Relaxed structures: CuAuO2

Films of CuAuO2 with (10-10) faces were cut to different thicknesses. Each has the bulk's composition, and bare surfaces. Indices refer to the conventional cell of the ordered crystal (P63/mmc). The in-plane lattice was held at the bulk's, and all atoms relaxed.

CuAuO2 (P63/mmc), spin-polarized, relaxed in PBEsol (doubtful):
{"group": "P6_3/mmc", "cell": {"a": 2.982, "c": 12.04}, "sites": [["Au", "2c", "1/3", "2/3", 0.25], ["Cu", "2a", 0, 0, 0], ["O", "4f", "1/3", "2/3", 0.084]]}

The (10-10) surface of CuAuO2 (P63/mmc), 5.2 Å film, spin-polarized, relaxed in r2SCAN:
16
Lattice="2.9851 0 0 0 12.1417 0 0 0 17.3039" pbc="T T F"
O 0 1.056 6.641
O 0 5.015 6.641
Au 0 3.035 6.81
Cu 1.493 0.036 7.218
Cu 1.493 6.035 7.218
O 0 7.103 7.748
Au 0 9.106 7.702
O 0 11.11 7.748
O 1.493 1.032 9.556
Au 1.493 3.035 9.602
O 1.493 5.039 9.556
Cu 0 6.106 10.086
Cu 0 12.106 10.086
Au 1.493 9.106 10.494
O 1.493 7.127 10.663
O 1.493 11.086 10.663

The (10-10) surface of CuAuO2 (P63/mmc), 5.2 Å film, spin-polarized, relaxed in PBEsol:
16
Lattice="2.9818 0 0 0 12.0397 0 0 0 17.3039" pbc="T T F"
O 0 1.048 6.64
O 0 4.972 6.64
Au 0 3.01 6.822
Cu 1.491 0.039 7.238
Cu 1.491 5.98 7.238
O 0 7.042 7.782
Au 0 9.03 7.761
O 0 11.018 7.782
O 1.491 1.022 9.521
Au 1.491 3.01 9.543
O 1.491 4.998 9.521
Cu 0 6.059 10.066
Cu 0 12 10.066
Au 1.491 9.03 10.482
O 1.491 7.067 10.663
O 1.491 10.992 10.663

The (10-10) surface of CuAuO2 (P63/mmc), 7.7 Å film, spin-polarized, relaxed in r2SCAN:
24
Lattice="2.9851 0 0 0 12.1417 0 0 0 19.8863" pbc="T T F"
O 0 1.054 6.516
O 0 5.017 6.516
Au 0 3.035 6.671
Cu 1.493 0.031 7.096
Cu 1.493 6.04 7.096
O 0 7.104 7.634
Au 0 9.106 7.608
O 0 11.109 7.634
O 1.493 1.03 9.35
O 1.493 5.04 9.35
Au 1.493 3.035 9.445
Cu 0 0 9.943
Cu 0 6.071 9.943
Au 1.493 9.106 10.442
O 1.493 7.101 10.537
O 1.493 11.111 10.537
O 0 1.033 12.252
Au 0 3.035 12.278
O 0 5.038 12.252
Cu 1.493 6.102 12.791
Cu 1.493 12.111 12.791
Au 0 9.106 13.215
O 0 7.124 13.37
O 0 11.088 13.37

The (10-10) surface of CuAuO2 (P63/mmc), 7.7 Å film, spin-polarized, relaxed in PBEsol:
24
Lattice="2.9818 0 0 0 12.0397 0 0 0 19.8863" pbc="T T F"
O 0 1.043 6.552
O 0 4.977 6.552
Au 0 3.01 6.711
Cu 1.491 0.035 7.157
Cu 1.491 5.985 7.157
O 0 7.04 7.733
Au 0 9.03 7.74
O 0 11.02 7.733
O 1.491 1.021 9.329
O 1.491 4.999 9.329
Au 1.491 3.01 9.412
Cu 0 0 9.943
Cu 0 6.02 9.943
Au 1.491 9.03 10.474
O 1.491 7.041 10.557
O 1.491 11.019 10.557
Au 0 3.01 12.147
O 0 1.02 12.153
O 0 5 12.153
Cu 1.491 6.055 12.729
Cu 1.491 12.005 12.729
Au 0 9.03 13.175
O 0 7.063 13.335
O 0 10.997 13.335

The (10-10) surface of CuAuO2 (P63/mmc), 10.3 Å film, spin-polarized, relaxed in r2SCAN:
32
Lattice="2.9851 0 0 0 12.1417 0 0 0 22.4687" pbc="T T F"
O 0 1.053 6.404
O 0 5.018 6.404
Au 0 3.035 6.558
Cu 1.493 0.033 6.992
Cu 1.493 6.038 6.992
O 0 7.103 7.541
Au 0 9.106 7.515
O 0 11.11 7.541
O 1.493 1.029 9.223
O 1.493 5.042 9.223
Au 1.493 3.035 9.311
Cu 0 6.075 9.825
Cu 0 12.137 9.825
Au 1.493 9.106 10.349
O 1.493 7.103 10.436
O 1.493 11.11 10.436
O 0 1.032 12.033
O 0 5.039 12.033
Au 0 3.035 12.12
Cu 1.493 0.004 12.644
Cu 1.493 6.066 12.644
O 0 7.1 13.246
Au 0 9.106 13.158
O 0 11.113 13.246
O 1.493 1.032 14.928
O 1.493 5.039 14.928
Au 1.493 3.035 14.953
Cu 0 6.104 15.477
Cu 0 12.109 15.477
Au 1.493 9.106 15.911
O 1.493 7.124 16.064
O 1.493 11.089 16.064

The (10-10) surface of CuAuO2 (P63/mmc), 10.3 Å film, spin-polarized, relaxed in PBEsol:
32
Lattice="2.9818 0 0 0 12.0397 0 0 0 22.4687" pbc="T T F"
O 0 1.04 6.492
O 0 4.98 6.492
Au 0 3.01 6.649
Cu 1.491 0.039 7.116
Cu 1.491 5.981 7.116
O 0 7.034 7.721
Au 0 9.03 7.74
O 0 11.025 7.721
O 1.491 1.02 9.24
O 1.491 5 9.24
Au 1.491 3.01 9.31
Cu 0 6.028 9.864
Cu 0 12.032 9.864
O 1.491 7.038 10.529
Au 1.491 9.03 10.46
O 1.491 11.021 10.529
O 0 1.018 11.94
O 0 5.002 11.94
Au 0 3.01 12.009
Cu 1.491 0.008 12.605
Cu 1.491 6.012 12.605
O 0 7.04 13.229
Au 0 9.03 13.159
O 0 11.02 13.229
O 1.491 1.014 14.747
Au 1.491 3.01 14.728
O 1.491 5.006 14.747
Cu 0 6.059 15.352
Cu 0 12.001 15.352
Au 1.491 9.03 15.82
O 1.491 7.06 15.977
O 1.491 11 15.977

The (10-10) surface of CuAuO2 (P63/mmc), 12.9 Å film, spin-polarized, relaxed in r2SCAN:
40
Lattice="2.9851 0 0 0 12.1417 0 0 0 25.051" pbc="T T F"
O 0 1.039 6.554
Au 0 3.035 6.624
O 0 5.032 6.554
Cu 1.493 0.097 7.319
Cu 1.493 5.974 7.319
O 0 7.066 8.081
Au 0 9.106 8.133
O 0 11.147 8.081
O 1.493 1.037 9.193
Au 1.493 3.035 9.221
O 1.493 5.034 9.193
Cu 0 6.083 9.93
Cu 0 12.13 9.93
O 1.493 7.093 10.783
Au 1.493 9.106 10.781
O 1.493 11.12 10.783
O 0 1.009 11.685
Au 0 3.035 11.714
O 0 5.062 11.685
Cu 1.493 0 12.526
Cu 1.493 6.071 12.526
Au 0 9.106 13.337
O 0 7.079 13.366
O 0 11.133 13.366
O 1.493 1.022 14.268
Au 1.493 3.035 14.27
O 1.493 5.049 14.268
Cu 0 0.012 15.121
Cu 0 6.059 15.121
Au 1.493 9.106 15.83
O 1.493 7.108 15.858
O 1.493 11.104 15.858
Au 0 3.035 16.918
O 0 0.995 16.97
O 0 5.076 16.97
Cu 1.493 6.167 17.732
Cu 1.493 12.045 17.732
Au 0 9.106 18.427
O 0 7.11 18.497
O 0 11.103 18.497

The (10-10) surface of CuAuO2 (P63/mmc), 12.9 Å film, spin-polarized, relaxed in PBEsol (doubtful):
40
Lattice="2.9818 0 0 0 12.0397 0 0 0 25.051" pbc="T T F"
O 0 1.038 6.441
O 0 4.982 6.441
Au 0 3.01 6.592
Cu 1.491 0.04 7.078
Cu 1.491 5.98 7.078
O 0 7.031 7.7
Au 0 9.03 7.714
O 0 11.028 7.7
O 1.491 1.018 9.181
O 1.491 5.002 9.181
Au 1.491 3.01 9.255
Cu 0 6.028 9.819
Cu 0 12.032 9.819
O 1.491 7.032 10.522
Au 1.491 9.03 10.464
O 1.491 11.027 10.522
O 0 1.017 11.844
O 0 5.002 11.844
Au 0 3.01 11.899
Cu 1.491 0 12.526
Cu 1.491 6.02 12.526
O 0 7.037 13.207
Au 0 9.03 13.152
O 0 11.022 13.207
O 1.491 1.013 14.529
O 1.491 5.007 14.529
Au 1.491 3.01 14.587
Cu 0 0.008 15.232
Cu 0 6.012 15.232
Au 1.491 9.03 15.796
O 1.491 7.038 15.87
O 1.491 11.022 15.87
Au 0 3.01 17.337
O 0 1.011 17.351
O 0 5.009 17.351
Cu 1.491 6.06 17.973
Cu 1.491 12 17.973
Au 0 9.03 18.459
O 0 7.058 18.61
O 0 11.002 18.61
